Tetragonal NaLaVO4 from first principles

The starting structure is that of NaPrTiO4 (P4/nmm), with Ti replaced by V, and Pr replaced by La.

VASP relaxed the atoms and the lattice in PBE+U, with PBE PAW potentials (O, Na_pv, V_pv, La), a 520 eV cutoff, Gaussian smearing of 0.05 eV, U = 3.25 eV on V d and 4×4×2 k-points along the computed cell's own vectors. r2SCAN was run once at that geometry, with no U, from the same starting spins. The spins are collinear and spin–orbit coupling is left out, so no moment has an orbital part. An atom's moment is the part within a sphere round it, so the atoms' moments needn't add up to the cell's. In a test, such moments on V to Ni lay typically 0.2 to 0.4 μB from measured ordered moments. In a test, a search of spin orders like the one below ended with antiparallel spins for three in four known antiferromagnets, and with parallel ones for seven in eight ferromagnets.

Computing times, on virtual CPUs of a shared Intel Xeon server
Method | k-points | Work | Runs | Total CPU time
PBE+U (VASP) | 4×4×2 | 1 cell of 28 atoms, relaxed | 9 | 6.9 h
r2SCAN (VASP) | 4×4×2 | 1 cell of 28 atoms, fixed geometry | 1 | 2.4 h
A total includes any relaxation, mostly from another method's geometry, and further runs for band edges, spin states, other properties or references, whose cells and meshes can differ.

The PBE+U formation energy is against the pure elements, each relaxed by the same method but with no U on V. It includes the fitted corrections of Wang et al. (2021) that the Materials Project uses: −0.687 eV for each O and −1.700 eV for each V. In a test on known compounds, such values lay typically 0.05 eV per atom from measured enthalpies, and over 0.18 in one case of ten. It doesn't show whether the crystal is stable against other compounds.

The crystal is tetragonal (P4/nmm). Its 28-atom cell in extended XYZ format, in Å:
28
Lattice="-3.839 -3.839 0 -3.839 3.839 0 0 0 -12.6456" pbc="T T T"
O 0 0 -3.057
O -1.92 -1.92 -3.057
O -1.92 -1.92 -9.588
O 0 0 -9.588
O -3.839 -1.919 -0.955
O -5.758 0 -11.691
O -3.839 -1.919 -5.187
O -5.758 0 -7.458
O -3.839 0 -3.057
O -1.92 1.92 -3.057
O -1.92 1.92 -9.588
O -3.839 0 -9.588
O -3.839 1.92 -0.955
O -1.92 0 -11.691
O -3.839 1.92 -5.187
O -1.92 0 -7.458
Na -3.839 -1.919 -7.511
Na -5.758 0 -5.134
Na -3.839 1.92 -7.511
Na -1.92 0 -5.134
V -3.839 -1.919 -3.467
V -5.758 0 -9.179
V -3.839 1.92 -3.467
V -1.92 0 -9.179
La -3.839 -1.919 -11.22
La -5.758 0 -1.426
La -3.839 1.92 -11.22
La -1.92 0 -1.426

Spin moments in μB, in the same order of atoms:
PBE+U: 0.00 0.00 0.00 0.00 0.00 0.00 −0.06 −0.06 0.00 0.00 0.00 0.00 0.00 0.00 0.06 0.06 0.00 0.00 0.00 0.00 0.98 0.98 −0.98 −0.98 0.00 0.00 0.00 0.00
r2SCAN: 0.00 0.00 0.00 0.00 0.00 0.00 −0.08 −0.08 0.00 0.00 0.00 0.00 0.00 0.00 0.08 0.08 0.00 0.00 0.00 0.00 0.94 0.94 −0.94 −0.94 0.00 0.00 0.00 0.00

Property | Method and value
Net spin moment of the 28-atom cell | PBE+U gives 0.00 μB, r2SCAN gives 0.00 μB
Formation energy | PBE+U gives −2.937 eV/atom
Volume | PBE+U gives 13.31 Å³ per atom

In PBE+U the state given has antiparallel spins that cancel, and a gap at the computed k-points. Its spins started with sizes of 3 μB on V. The cell was doubled to hold this order. The crystal was first relaxed from a start with parallel spins, and two other patterns of signs were then tried at that geometry. The lower lay 43 meV per atom of V below the first state, so it was relaxed in its turn and is the one given. The first had parallel spins, with a net moment of 4.00 μB for this cell. An order that wasn't tried may lie lower. The relaxation kept the symmetry of the atoms and their starting spins. Any distortions of under 0.02 Å were then averaged out.